Crystal record: In6P5As (R3)

This crystal was derived from Ga6P5As (R3; itself made from GaP by substitution) by replacing Ga by In.

Method
PBE: plane-wave DFT (VASP), gave the structure
HSE06@PBE: hybrid DFT (GPAW), at the PBE geometry
SevenNet-0: machine-learned potential, relaxed for itself
r2SCAN: meta-GGA DFT (VASP), at the PBE geometry

Computing times, on virtual CPUs of a shared server
Method | k-points | One run
PBE (VASP) | 5×5×5 | not given
r2SCAN (VASP) | 5×5×5 | not given
HSE06@PBE (GPAW) | 3×3×3 | 4.2 min on 4 CPUs
SevenNet-0 | n/a | under 1 s on 1 CPU
One run is the wall time to compute the 12-atom cell from scratch, at fixed geometry with those k-points, plus any analysis of its bands, orbitals and charges, which differs between methods.

The formation energy's elemental references include orthorhombic P.

Structure
The crystal is trigonal, R3 (No. 146, hexagonal axes), with a = 7.330 Å, c = 20.838 Å. Its sites are P 9b (0.0022, 0.3354, 0.0418), 3a (0, 0, 0.2077), 3a (0, 0, 0.5433); In 9b (0.0089, 0.3352, 0.1660), 3a (0, 0, 0.0025), 3a (0, 0, 0.3321), 3a (0, 0, 0.6682); As 3a (0, 0, 0.8750).

Properties
Property | Method and value
Band gap (eV) | PBE gives 0.32, HSE06@PBE gives 0.92, r2SCAN gives 0.76
Formation energy (eV/atom) | PBE gives −0.227, SevenNet-0 gives −0.214
Volume per atom (Å³) | PBE gives 26.94, SevenNet-0 gives 26.73
Bulk modulus (GPa) | SevenNet-0 gives 55
Harmonic-mean electron mass (m_e) | PBE gives 0.030
Harmonic-mean hole mass (m_e) | PBE gives 0.09

In PBE the gap is direct; the valence edge is mainly P p; the conduction edge is mainly In s and P s.

Stability
At 0 K, SevenNet-0 finds no imaginary vibration at the zone centre.